Relaxed structures: CrRh5

Films of CrRh5 with (010) faces were cut to different thicknesses. Each has the bulk's composition, and bare surfaces. The in-plane lattice was held at the bulk's, and all atoms relaxed.

The (010) surface of CrRh5 (Cmmm), 5.6 Å film, spin-polarized, relaxed in r2SCAN:
6
Lattice="3.7879 0 0 0 3.7843 0 0 0 16.6832" pbc="T T F"
Rh 0 0 6.556
Rh 1.894 1.892 6.556
Rh 1.894 0 8.342
Cr 0 1.892 8.342
Rh 0 0 10.127
Rh 1.894 1.892 10.128

The (010) surface of CrRh5 (Cmmm), 5.6 Å film, spin-polarized, relaxed in PBEsol:
6
Lattice="3.7605 0 0 0 3.749 0 0 0 16.6832" pbc="T T F"
Rh 0 0 6.592
Rh 1.88 1.874 6.59
Rh 1.88 0 8.342
Cr 0 1.874 8.342
Rh 0 0 10.091
Rh 1.88 1.874 10.093

The (010) surface of CrRh5 (Cmmm), 11.2 Å film, spin-polarized, relaxed in r2SCAN:
12
Lattice="3.7879 0 0 0 3.7843 0 0 0 22.293" pbc="T T F"
Rh 0 0 6.501
Rh 1.894 1.892 6.498
Rh 1.894 0 8.314
Cr 0 1.892 8.269
Rh 0 0 10.168
Rh 1.894 1.892 10.189
Rh 1.894 0 12.104
Rh 0 1.892 12.125
Cr 0 0 14.024
Rh 1.894 1.892 13.979
Rh 1.894 0 15.795
Rh 0 1.892 15.792

The (010) surface of CrRh5 (Cmmm), 11.2 Å film, spin-polarized, relaxed in PBEsol:
12
Lattice="3.7605 0 0 0 3.749 0 0 0 22.293" pbc="T T F"
Rh 0 0 6.591
Rh 1.88 1.874 6.585
Cr 0 1.874 8.278
Rh 1.88 0 8.36
Rh 0 0 10.159
Rh 1.88 1.874 10.185
Rh 1.88 0 12.108
Rh 0 1.874 12.134
Rh 1.88 1.874 13.933
Cr 0 0 14.015
Rh 1.88 0 15.708
Rh 0 1.874 15.702

The (010) surface of CrRh5 (Cmmm), 16.8 Å film, spin-polarized, relaxed in r2SCAN:
18
Lattice="3.7879 0 0 0 3.7843 0 0 0 27.9028" pbc="T T F"
Rh 0 0 6.455
Rh 1.894 1.892 6.452
Cr 0 1.892 8.223
Rh 1.894 0 8.265
Rh 0 0 10.123
Rh 1.894 1.892 10.15
Rh 1.894 0 12.065
Rh 0 1.892 12.085
Cr 0 0 13.951
Rh 1.894 1.892 13.951
Rh 1.894 0 15.838
Rh 0 1.892 15.818
Rh 0 0 17.779
Rh 1.894 1.892 17.753
Rh 1.894 0 19.638
Cr 0 1.892 19.68
Rh 0 0 21.448
Rh 1.894 1.892 21.45

The (010) surface of CrRh5 (Cmmm), 16.8 Å film, spin-polarized, relaxed in PBEsol:
18
Lattice="3.7605 0 0 0 3.749 0 0 0 27.9028" pbc="T T F"
Rh 0 0 6.586
Rh 1.88 1.874 6.584
Cr 0 1.874 8.28
Rh 1.88 0 8.356
Rh 0 0 10.155
Rh 1.88 1.874 10.19
Rh 1.88 0 12.113
Rh 0 1.874 12.14
Cr 0 0 13.951
Rh 1.88 1.874 13.951
Rh 1.88 0 15.79
Rh 0 1.874 15.763
Rh 0 0 17.748
Rh 1.88 1.874 17.713
Rh 1.88 0 19.547
Cr 0 1.874 19.623
Rh 0 0 21.316
Rh 1.88 1.874 21.319

The (010) surface of CrRh5 (Cmmm), 22.4 Å film, spin-polarized, relaxed in r2SCAN:
24
Lattice="3.7879 0 0 0 3.7843 0 0 0 33.5127" pbc="T T F"
Rh 0 0 6.412
Rh 1.894 1.892 6.409
Rh 1.894 0 8.223
Cr 0 1.892 8.179
Rh 0 0 10.083
Rh 1.894 1.892 10.108
Rh 1.894 0 12.02
Rh 0 1.892 12.042
Cr 0 0 13.91
Rh 1.894 1.892 13.905
Rh 1.894 0 15.798
Rh 0 1.892 15.774
Rh 0 0 17.739
Rh 1.894 1.892 17.714
Rh 1.894 0 19.608
Cr 0 1.892 19.603
Rh 0 0 21.471
Rh 1.894 1.892 21.492
Rh 1.894 0 23.405
Rh 0 1.892 23.429
Cr 0 0 25.334
Rh 1.894 1.892 25.29
Rh 1.894 0 27.103
Rh 0 1.892 27.101

The (010) surface of CrRh5 (Cmmm), 22.4 Å film, spin-polarized, relaxed in PBEsol:
24
Lattice="3.7605 0 0 0 3.749 0 0 0 33.5127" pbc="T T F"
Rh 0 0 6.589
Rh 1.88 1.874 6.586
Cr 0 1.874 8.278
Rh 1.88 0 8.358
Rh 0 0 10.157
Rh 1.88 1.874 10.191
Rh 1.88 0 12.114
Rh 0 1.874 12.14
Cr 0 0 13.952
Rh 1.88 1.874 13.951
Rh 1.88 0 15.793
Rh 0 1.874 15.761
Rh 1.88 1.874 17.719
Rh 0 0 17.752
Rh 1.88 0 19.561
Cr 0 1.874 19.561
Rh 0 0 21.372
Rh 1.88 1.874 21.399
Rh 1.88 0 23.322
Rh 0 1.874 23.356
Cr 0 0 25.235
Rh 1.88 1.874 25.155
Rh 1.88 0 26.927
Rh 0 1.874 26.924
